Relaxed structures: YGe

In YGe, every Ge atom was replaced by Co, Ga, Sn or Pb. Each began in the structure of YGe, and the atoms and the lattice relaxed within its symmetry.

YGe (Cmcm), relaxed in mBEEF (VASP):
{"group": "Cmcm", "cell": {"a": 4.276, "b": 10.72, "c": 3.96}, "sites": [["Ge", "4c", 0, 0.4167, 0.75], ["Y", "4c", 0, 0.1386, 0.75]]}

YSn (Cmcm), relaxed in mBEEF (VASP):
{"group": "Cmcm", "cell": {"a": 4.481, "b": 11.416, "c": 4.273}, "sites": [["Sn", "4c", 0, 0.408, 0.75], ["Y", "4c", 0, 0.1359, 0.75]]}

YPb (Cmcm), relaxed in r2SCAN (our DFT code):
{"group": "Cmcm", "cell": {"a": 4.491, "b": 11.675, "c": 4.43}, "sites": [["Pb", "4c", 0, 0.3989, 0.75], ["Y", "4c", 0, 0.1303, 0.75]]}

YPb (Cmcm), relaxed in PBEsol (our DFT code):
{"group": "Cmcm", "cell": {"a": 4.459, "b": 11.517, "c": 4.373}, "sites": [["Pb", "4c", 0, 0.4, 0.75], ["Y", "4c", 0, 0.1308, 0.75]]}

YPb (Cmcm), relaxed in mBEEF (VASP):
{"group": "Cmcm", "cell": {"a": 4.478, "b": 11.674, "c": 4.421}, "sites": [["Pb", "4c", 0, 0.4007, 0.75], ["Y", "4c", 0, 0.1321, 0.75]]}

YPb (Cmcm), relaxed in HSE06 (our DFT code):
{"group": "Cmcm", "cell": {"a": 4.467, "b": 11.661, "c": 4.439}, "sites": [["Pb", "4c", 0, 0.4002, 0.75], ["Y", "4c", 0, 0.1312, 0.75]]}

YCo (Cmcm), held on the lattice of YGe, spin-polarized, relaxed in r2SCAN (our DFT code):
{"group": "Cmcm", "cell": {"a": 4.28, "b": 10.734, "c": 3.958}, "sites": [["Co", "4c", 0, 0.4507, 0.75], ["Y", "4c", 0, 0.1389, 0.75]]}

YCo (Cmcm), held on the lattice of YGe, spin-polarized, relaxed in PBEsol (our DFT code):
{"group": "Cmcm", "cell": {"a": 4.243, "b": 10.62, "c": 3.909}, "sites": [["Co", "4c", 0, 0.453, 0.75], ["Y", "4c", 0, 0.1391, 0.75]]}

YCo (Cmcm), held on the lattice of YGe, spin-polarized, relaxed in mBEEF (VASP):
{"group": "Cmcm", "cell": {"a": 4.276, "b": 10.722, "c": 3.96}, "sites": [["Co", "4c", 0, 0.4512, 0.75], ["Y", "4c", 0, 0.1375, 0.75]]}

YCo (Cmcm), held on the lattice of YGe, spin-polarized, relaxed in HSE06 (our DFT code) (doubtful):
{"group": "Cmcm", "cell": {"a": 4.284, "b": 10.704, "c": 3.95}, "sites": [["Co", "4c", 0, 0.4513, 0.75], ["Y", "4c", 0, 0.1408, 0.75]]}
